Relaxed structures: SiN2

In SiN2, one Si atom in 16 was replaced by Cr, Mo or Cd. All runs used one cell of 48 atoms, in which the atoms and the lattice relaxed.

Cr substituting for Si in SiN2 (Pa-3), 1 in 16, spin-polarized, relaxed in HSE06:
{"group": "R-3", "cell": {"a": 12.553, "c": 7.686}, "sites": [["Cr", "3a", 0, 0, 0], ["N", "6c", 0, 0, 0.4053], ["N", "18f", 0.0004, 0.5002, 0.5946], ["N", "18f", 0.0206, 0.6354, 0.1352], ["N", "18f", 0.0212, 0.1391, 0.1395], ["N", "18f", 0.0317, 0.2184, 0.469], ["N", "18f", 0.0525, 0.8529, 0.1994], ["Si", "9e", 0, 0.5, 0], ["Si", "18f", 0.0001, 0.7493, 0.9998], ["Si", "18f", 0.0834, 0.9163, 0.6657]]}

Cr substituting for Si in SiN2 (Pa-3), 1 in 16, spin-polarized, relaxed in PBEsol:
{"group": "R-3", "cell": {"a": 12.608, "c": 7.72}, "sites": [["Cr", "3a", 0, 0, 0], ["N", "6c", 0, 0, 0.4053], ["N", "18f", 0.0005, 0.5002, 0.5947], ["N", "18f", 0.0205, 0.6355, 0.1352], ["N", "18f", 0.0214, 0.1388, 0.1393], ["N", "18f", 0.0317, 0.2184, 0.4691], ["N", "18f", 0.0527, 0.853, 0.1995], ["Si", "9e", 0, 0.5, 0], ["Si", "18f", 0.0001, 0.7494, 0.9998], ["Si", "18f", 0.0833, 0.9163, 0.6658]]}

Cr substituting for Si in SiN2 (Pa-3), 1 in 16, spin-polarized, relaxed in r2SCAN:
{"group": "R-3", "cell": {"a": 12.61, "c": 7.719}, "sites": [["Cr", "3a", 0, 0, 0], ["N", "6c", 0, 0, 0.4043], ["N", "18f", 0.0004, 0.5002, 0.5956], ["N", "18f", 0.02, 0.6353, 0.1348], ["N", "18f", 0.0207, 0.1391, 0.1394], ["N", "18f", 0.032, 0.2181, 0.4689], ["N", "18f", 0.0524, 0.8525, 0.1997], ["Si", "9e", 0, 0.5, 0], ["Si", "18f", 0.0001, 0.7493, 0.9997], ["Si", "18f", 0.0832, 0.9162, 0.6657]]}

Cr substituting for Si in SiN2 (Pa-3), 1 in 16, spin-polarized, relaxed in r2SCAN+rVV10:
{"group": "R-3", "cell": {"a": 12.595, "c": 7.711}, "sites": [["Cr", "3a", 0, 0, 0], ["N", "6c", 0, 0, 0.4042], ["N", "18f", 0.0004, 0.5002, 0.5957], ["N", "18f", 0.02, 0.6352, 0.1348], ["N", "18f", 0.0206, 0.139, 0.1394], ["N", "18f", 0.0321, 0.2181, 0.4688], ["N", "18f", 0.0523, 0.8524, 0.1997], ["Si", "9e", 0, 0.5, 0], ["Si", "18f", 0.0001, 0.7493, 0.9997], ["Si", "18f", 0.0833, 0.9162, 0.6658]]}

Mo substituting for Si in SiN2 (Pa-3), 1 in 16, spin-polarized, relaxed in HSE06:
{"group": "R-3", "cell": {"a": 12.618, "c": 7.727}, "sites": [["Mo", "3a", 0, 0, 0], ["N", "6c", 0, 0, 0.4054], ["N", "18f", 0.0007, 0.5003, 0.5945], ["N", "18f", 0.0211, 0.636, 0.1354], ["N", "18f", 0.0214, 0.1437, 0.145], ["N", "18f", 0.0319, 0.2185, 0.4697], ["N", "18f", 0.0532, 0.852, 0.2009], ["Si", "9e", 0, 0.5, 0], ["Si", "18f", 0.0003, 0.7484, 0.9992], ["Si", "18f", 0.0834, 0.9155, 0.664]]}

Mo substituting for Si in SiN2 (Pa-3), 1 in 16, spin-polarized, relaxed in PBEsol:
{"group": "R-3", "cell": {"a": 12.671, "c": 7.762}, "sites": [["Mo", "3a", 0, 0, 0], ["N", "6c", 0, 0, 0.4054], ["N", "18f", 0.0008, 0.5003, 0.5945], ["N", "18f", 0.021, 0.6359, 0.1355], ["N", "18f", 0.0216, 0.1433, 0.1448], ["N", "18f", 0.0319, 0.2185, 0.4697], ["N", "18f", 0.0532, 0.8519, 0.201], ["Si", "9e", 0, 0.5, 0], ["Si", "18f", 0.0003, 0.7485, 0.9994], ["Si", "18f", 0.0834, 0.9156, 0.6642]]}

Mo substituting for Si in SiN2 (Pa-3), 1 in 16, spin-polarized, relaxed in r2SCAN:
{"group": "R-3", "cell": {"a": 12.675, "c": 7.759}, "sites": [["Mo", "3a", 0, 0, 0], ["N", "6c", 0, 0, 0.4044], ["N", "18f", 0.0007, 0.5003, 0.5955], ["N", "18f", 0.0206, 0.6358, 0.135], ["N", "18f", 0.0208, 0.1436, 0.1448], ["N", "18f", 0.0323, 0.2182, 0.4695], ["N", "18f", 0.053, 0.8515, 0.2011], ["Si", "9e", 0, 0.5, 0], ["Si", "18f", 0.0003, 0.7484, 0.9992], ["Si", "18f", 0.0834, 0.9154, 0.6641]]}

Mo substituting for Si in SiN2 (Pa-3), 1 in 16, spin-polarized, relaxed in r2SCAN+rVV10:
{"group": "R-3", "cell": {"a": 12.661, "c": 7.751}, "sites": [["Mo", "3a", 0, 0, 0], ["N", "6c", 0, 0, 0.4043], ["N", "18f", 0.0007, 0.5003, 0.5956], ["N", "18f", 0.0205, 0.6357, 0.135], ["N", "18f", 0.0207, 0.1435, 0.1448], ["N", "18f", 0.0323, 0.2182, 0.4695], ["N", "18f", 0.0529, 0.8514, 0.2012], ["Si", "9e", 0, 0.5, 0], ["Si", "18f", 0.0003, 0.7484, 0.9992], ["Si", "18f", 0.0834, 0.9155, 0.6641]]}

Cd substituting for Si in SiN2 (Pa-3), 1 in 16, spin-polarized, relaxed in HSE06:
{"group": "R-3", "cell": {"a": 12.634, "c": 7.731}, "sites": [["Cd", "3a", 0, 0, 0], ["N", "6c", 0, 0, 0.405], ["N", "18f", 0.0004, 0.5002, 0.5946], ["N", "18f", 0.0219, 0.6365, 0.1348], ["N", "18f", 0.0219, 0.1484, 0.1479], ["N", "18f", 0.0324, 0.2187, 0.4702], ["N", "18f", 0.0536, 0.853, 0.2004], ["Si", "9e", 0, 0.5, 0], ["Si", "18f", 0.0002, 0.7482, 0.9991], ["Si", "18f", 0.0831, 0.9155, 0.6645]]}

Cd substituting for Si in SiN2 (Pa-3), 1 in 16, spin-polarized, relaxed in PBEsol:
{"group": "R-3", "cell": {"a": 12.69, "c": 7.766}, "sites": [["Cd", "3a", 0, 0, 0], ["N", "6c", 0, 0, 0.4051], ["N", "18f", 0.0004, 0.5002, 0.5946], ["N", "18f", 0.0218, 0.1485, 0.148], ["N", "18f", 0.0219, 0.6365, 0.1348], ["N", "18f", 0.0324, 0.2187, 0.4703], ["N", "18f", 0.0537, 0.8531, 0.2005], ["Si", "9e", 0, 0.5, 0], ["Si", "18f", 0.0002, 0.7484, 0.999], ["Si", "18f", 0.0831, 0.9156, 0.6647]]}

Cd substituting for Si in SiN2 (Pa-3), 1 in 16, spin-polarized, relaxed in r2SCAN:
{"group": "R-3", "cell": {"a": 12.69, "c": 7.765}, "sites": [["Cd", "3a", 0, 0, 0], ["N", "6c", 0, 0, 0.404], ["N", "18f", 0.0004, 0.5002, 0.5955], ["N", "18f", 0.0212, 0.1484, 0.1479], ["N", "18f", 0.0214, 0.6363, 0.1344], ["N", "18f", 0.0328, 0.2184, 0.4701], ["N", "18f", 0.0534, 0.8526, 0.2006], ["Si", "9e", 0, 0.5, 0], ["Si", "18f", 0.0003, 0.7483, 0.9989], ["Si", "18f", 0.083, 0.9155, 0.6646]]}

Cd substituting for Si in SiN2 (Pa-3), 1 in 16, spin-polarized, relaxed in r2SCAN+rVV10:
{"group": "R-3", "cell": {"a": 12.675, "c": 7.755}, "sites": [["Cd", "3a", 0, 0, 0], ["N", "6c", 0, 0, 0.4039], ["N", "18f", 0.0004, 0.5002, 0.5956], ["N", "18f", 0.0211, 0.1483, 0.1478], ["N", "18f", 0.0213, 0.6362, 0.1344], ["N", "18f", 0.0328, 0.2184, 0.47], ["N", "18f", 0.0533, 0.8525, 0.2006], ["Si", "9e", 0, 0.5, 0], ["Si", "18f", 0.0003, 0.7483, 0.999], ["Si", "18f", 0.0831, 0.9155, 0.6646]]}
